Monoclinic NaLa2RuO6 from first principles

This crystal was derived from LiLa2RuO6 (C2/m) by replacing Li by Na.

The geometry is from HSE06 (our DFT code, 420 eV cutoff) under symmetry constraints. Values from r2SCAN (our DFT code) and the machine-learned potential SevenNet-l3i5 follow a separate relaxation.

Computing times, on virtual CPUs of a shared AMD EPYC server
Method | k-points | One run
HSE06 (our DFT code) | 6×6×6 | 66 s on 6 CPUs
r2SCAN (our DFT code) | 6×6×6 | 1.8 min on 1 CPU
LAK (VASP) | 6×6×6 | not given
HSEsol (our DFT code) | 3×3×3 | 56 s on 1 CPU
SevenNet-l3i5 | n/a | under 1 s on 1 CPU
PBEsol+DMFT (w2dynamics) | 8×8×6 | not given
One run is the wall time to compute the 10-atom cell from scratch, at fixed geometry with those k-points, plus any analysis of its bands, orbitals and charges, which differs between methods. Semilocal runs correct the energies, forces and stresses of HSEsol (our DFT code) for a coarse k-mesh, and a single run's time leaves them out. DMFT's k-points and times are for primitive cells, which can have fewer atoms, and one run covers its bands and all the iterations of its loop.

A machine-learned potential finds that this structure, once disturbed, distorts and gains at least 35 meV per atom. Bulk NaLa2RuO6 was computed with parallel spins. At its relaxed geometry under PBEsol, the lower of two antiparallel starts ends about 40 meV per magnetic atom lower, so the moment, gap and stability given are not the ground state's.

data_NaLa2RuO6
_symmetry_space_group_name_H-M 'C2/m'
_symmetry_Int_Tables_number 12
_cell_length_a 9.84
_cell_length_b 5.626
_cell_length_c 5.733
_cell_angle_alpha 90
_cell_angle_beta 123.53
_cell_angle_gamma 90
loop_
_atom_site_label
_atom_site_fract_x
_atom_site_fract_y
_atom_site_fract_z
Na1 0 0 0
O1 0.2795 0 0.1672
O2 0.0665 0.262 0.3393
Ru1 0 0.5 0.5
La1 0.2477 0 0.7281

At 0 K, HSE06 finds no imaginary vibration at the zone centre, though SevenNet-l3i5 finds it unstable, with imaginary vibration in a supercell of 80 atoms (down to 79i cm⁻¹).

Method | Band gap (eV) | Formation energy (eV/atom) | Spin moment per atom (μB) | Volume per atom (Å³)
HSE06 | 2.48 | −2.447 | 0.30 | 13.23
r2SCAN | 1.16 | −2.618 | 0.30 | 13.20
SevenNet-l3i5 | n/a | −2.350 | n/a | 13.74

LDA in the program VASP disagrees on the band gap, giving 0.11 eV. PBEsol in our DFT code disagrees on the band gap, giving 0.32 eV. Dynamical mean-field theory (PBEsol+DMFT in w2dynamics; U = 4.8 eV and J = 0.62 eV on Ru d; a static U of 8 eV on O p; no 4f states) describes the paramagnet at 600 K. Such results depend on U and J, and a gap is typically 0.6 eV off. The paramagnet is an insulator, whose states are 52% Ru d just below the gap and 73% just above. It has a gap of about 1.2 eV and unscreened d moments of up to 2.3 μB.

A sample of this composition has been made, with a cell that fits P21/c (Aczel et al., 2013).